Relaxed structures: FeCo6Ni2

The outermost plane of Co on both faces of a (001) film of FeCo6Ni2 was replaced by Mn, Pd or Pt. The film has 18 atoms in its cell. They relaxed, at the in-plane lattice that an earlier step gave it.

A (001) film of FeCo6Ni2, about 10 Å thick (on the ordered crystal's own axes), spin-polarized, relaxed in PBEsol:
18
Lattice="2.4501 0 0 0 7.3534 0 0 0 21.7509" pbc="T T F"
Ni 0 0 6.584
Co 0 2.451 6.551
Co 0 4.903 6.551
Co 1.225 1.246 8.233
Fe 1.225 3.677 8.243
Co 1.225 6.108 8.233
Ni 0 0 10.006
Co 0 2.448 10.019
Co 0 4.905 10.019
Co 1.225 1.229 11.731
Ni 1.225 3.677 11.745
Co 1.225 6.125 11.731
Fe 0 0 13.508
Co 0 2.431 13.518
Co 0 4.923 13.518
Co 1.225 1.226 15.2
Ni 1.225 3.677 15.167
Co 1.225 6.127 15.2

A (001) film of FeCo6Ni2, about 10 Å thick (on the ordered crystal's own axes), with Mn for the outermost Co, spin-polarized, relaxed in PBEsol:
18
Lattice="2.4501 0 0 0 7.3534 0 0 0 21.6485" pbc="T T F"
Mn 0 2.372 6.333
Mn 0 4.981 6.333
Ni 0 0 6.541
Co 1.225 1.245 8.222
Fe 1.225 3.677 8.178
Co 1.225 6.108 8.222
Ni 0 0 9.942
Co 0 2.454 9.961
Co 0 4.899 9.961
Co 1.225 1.222 11.687
Ni 1.225 3.677 11.707
Co 1.225 6.131 11.687
Co 0 2.431 13.427
Co 0 4.922 13.427
Fe 0 0 13.47
Ni 1.225 3.677 15.108
Mn 1.225 1.304 15.316
Mn 1.225 6.049 15.316

A (001) film of FeCo6Ni2, about 10 Å thick (on the ordered crystal's own axes), with Pd for the outermost Co, spin-polarized, relaxed in PBEsol:
18
Lattice="2.4501 0 0 0 7.3534 0 0 0 21.6485" pbc="T T F"
Pd 0 2.378 6.227
Pd 0 4.975 6.227
Ni 0 0 6.574
Fe 1.225 3.677 8.131
Co 1.225 1.249 8.228
Co 1.225 6.105 8.228
Ni 0 0 9.939
Co 0 2.458 9.969
Co 0 4.896 9.969
Co 1.225 1.219 11.68
Ni 1.225 3.677 11.71
Co 1.225 6.134 11.68
Co 0 2.428 13.42
Co 0 4.926 13.42
Fe 0 0 13.517
Ni 1.225 3.677 15.074
Pd 1.225 1.298 15.422
Pd 1.225 6.055 15.422

A (001) film of FeCo6Ni2, about 10 Å thick (on the ordered crystal's own axes), with Pt for the outermost Co, spin-polarized, relaxed in PBEsol:
18
Lattice="2.4501 0 0 0 7.3534 0 0 0 21.6485" pbc="T T F"
Pt 0 2.372 6.239
Pt 0 4.981 6.239
Ni 0 0 6.506
Fe 1.225 3.677 8.145
Co 1.225 1.232 8.217
Co 1.225 6.121 8.217
Ni 0 0 9.945
Co 0 2.454 9.966
Co 0 4.9 9.966
Co 1.225 1.223 11.682
Ni 1.225 3.677 11.704
Co 1.225 6.131 11.682
Co 0 2.444 13.431
Co 0 4.909 13.431
Fe 0 0 13.503
Ni 1.225 3.677 15.142
Pt 1.225 1.305 15.409
Pt 1.225 6.049 15.409
